Relaxed structures: CoP

The outermost plane of P on both faces of a (100) film of CoP was replaced by B or As. The film has 12 atoms in its cell. They relaxed, at the in-plane lattice that an earlier step gave it.

A (100) film of CoP, about 8 Å thick, relaxed in PBEsol (GPAW):
12
Lattice="3.2353 0 0 0 5.4652 0 0 0 19.9029" pbc="T T F"
P 2.426 3.158 6.553
Co 2.426 1.158 7.48
Co 0.809 4.34 7.465
P 0.809 2.286 8.332
P 2.426 5.025 8.97
Co 0.809 3.817 9.936
Co 2.426 1.648 9.967
P 0.809 0.441 10.933
P 2.426 3.179 11.571
Co 2.426 1.125 12.438
Co 0.809 4.308 12.423
P 0.809 2.307 13.35

A (100) film of CoP, about 8 Å thick, with B for the outermost P, relaxed in PBEsol (GPAW):
12
Lattice="3.2353 0 0 0 5.4652 0 0 0 19.7503" pbc="T T F"
B 2.426 3.188 7.102
Co 2.426 1.176 7.419
Co 0.809 4.361 7.422
P 0.809 2.317 8.186
P 2.426 5.028 8.886
Co 2.426 1.648 9.891
Co 0.809 3.817 9.859
P 0.809 0.438 10.864
P 2.426 3.148 11.564
Co 2.426 1.104 12.328
Co 0.809 4.289 12.331
B 0.809 2.277 12.648
